Relaxed structures: WMoS2Te2

Hydrostatic pressure was applied to WMoS2Te2. The atoms and the lattice relaxed at each pressure.

WMoS2Te2 (P-6m2), relaxed in PBE+D3(BJ) (GPAW):
{"group": "P-6m2", "cell": {"a": 3.302, "c": 12.954}, "sites": [["Mo", "1e", "2/3", "1/3", 0], ["S", "2i", "2/3", "1/3", 0.3822], ["Te", "2h", "1/3", "2/3", 0.1459], ["W", "1d", "1/3", "2/3", 0.5]]}

WMoS2Te2 (P-6m2), relaxed in r2SCAN+rVV10 (VASP):
{"group": "P-6m2", "cell": {"a": 3.338, "c": 13.422}, "sites": [["Mo", "1e", "2/3", "1/3", 0], ["S", "2i", "2/3", "1/3", 0.3874], ["Te", "2h", "1/3", "2/3", 0.14], ["W", "1d", "1/3", "2/3", 0.5]]}

WMoS2Te2 (P-6m2), relaxed in LDA (SIESTA):
{"group": "P-6m2", "cell": {"a": 3.306, "c": 12.934}, "sites": [["Mo", "1e", "2/3", "1/3", 0], ["S", "2i", "2/3", "1/3", 0.3833], ["Te", "2h", "1/3", "2/3", 0.1468], ["W", "1d", "1/3", "2/3", 0.5]]}

WMoS2Te2 (P-6m2), at 2 GPa, relaxed in PBE+D3(BJ) (GPAW):
{"group": "P-6m2", "cell": {"a": 3.28, "c": 12.689}, "sites": [["Mo", "1e", "2/3", "1/3", 0], ["S", "2i", "2/3", "1/3", 0.3795], ["Te", "2h", "1/3", "2/3", 0.1491], ["W", "1d", "1/3", "2/3", 0.5]]}

WMoS2Te2 (P-6m2), at 2 GPa, relaxed in r2SCAN+rVV10 (VASP):
{"group": "P-6m2", "cell": {"a": 3.316, "c": 13.05}, "sites": [["Mo", "1e", "2/3", "1/3", 0], ["S", "2i", "2/3", "1/3", 0.384], ["Te", "2h", "1/3", "2/3", 0.1441], ["W", "1d", "1/3", "2/3", 0.5]]}

WMoS2Te2 (P-6m2), at 2 GPa, relaxed in LDA (SIESTA):
{"group": "P-6m2", "cell": {"a": 3.287, "c": 12.68}, "sites": [["Mo", "1e", "2/3", "1/3", 0], ["S", "2i", "2/3", "1/3", 0.3807], ["Te", "2h", "1/3", "2/3", 0.1498], ["W", "1d", "1/3", "2/3", 0.5]]}

WMoS2Te2 (P-6m2), at 4 GPa, relaxed in PBE+D3(BJ) (GPAW):
{"group": "P-6m2", "cell": {"a": 3.26, "c": 12.508}, "sites": [["Mo", "1e", "2/3", "1/3", 0], ["S", "2i", "2/3", "1/3", 0.3775], ["Te", "2h", "1/3", "2/3", 0.1513], ["W", "1d", "1/3", "2/3", 0.5]]}

WMoS2Te2 (P-6m2), at 4 GPa, relaxed in r2SCAN+rVV10 (VASP):
{"group": "P-6m2", "cell": {"a": 3.297, "c": 12.816}, "sites": [["Mo", "1e", "2/3", "1/3", 0], ["S", "2i", "2/3", "1/3", 0.3817], ["Te", "2h", "1/3", "2/3", 0.1469], ["W", "1d", "1/3", "2/3", 0.5]]}

WMoS2Te2 (P-6m2), at 4 GPa, relaxed in LDA (SIESTA):
{"group": "P-6m2", "cell": {"a": 3.268, "c": 12.512}, "sites": [["Mo", "1e", "2/3", "1/3", 0], ["S", "2i", "2/3", "1/3", 0.3789], ["Te", "2h", "1/3", "2/3", 0.1519], ["W", "1d", "1/3", "2/3", 0.5]]}

WMoS2Te2 (P-6m2), at 6 GPa, relaxed in PBE+D3(BJ) (GPAW):
{"group": "P-6m2", "cell": {"a": 3.242, "c": 12.37}, "sites": [["Mo", "1e", "2/3", "1/3", 0], ["S", "2i", "2/3", "1/3", 0.376], ["Te", "2h", "1/3", "2/3", 0.1531], ["W", "1d", "1/3", "2/3", 0.5]]}

WMoS2Te2 (P-6m2), at 6 GPa, relaxed in rVV10 (VASP):
{"group": "P-6m2", "cell": {"a": 3.324, "c": 12.733}, "sites": [["Mo", "1e", "2/3", "1/3", 0], ["S", "2i", "2/3", "1/3", 0.3793], ["Te", "2h", "1/3", "2/3", 0.1505], ["W", "1d", "1/3", "2/3", 0.5]]}

WMoS2Te2 (P-6m2), at 6 GPa, relaxed in r2SCAN+rVV10 (VASP):
{"group": "P-6m2", "cell": {"a": 3.279, "c": 12.644}, "sites": [["Mo", "1e", "2/3", "1/3", 0], ["S", "2i", "2/3", "1/3", 0.38], ["Te", "2h", "1/3", "2/3", 0.1489], ["W", "1d", "1/3", "2/3", 0.5]]}

WMoS2Te2 (P-6m2), at 6 GPa, relaxed in LDA (SIESTA):
{"group": "P-6m2", "cell": {"a": 3.251, "c": 12.379}, "sites": [["Mo", "1e", "2/3", "1/3", 0], ["S", "2i", "2/3", "1/3", 0.3775], ["Te", "2h", "1/3", "2/3", 0.1536], ["W", "1d", "1/3", "2/3", 0.5]]}
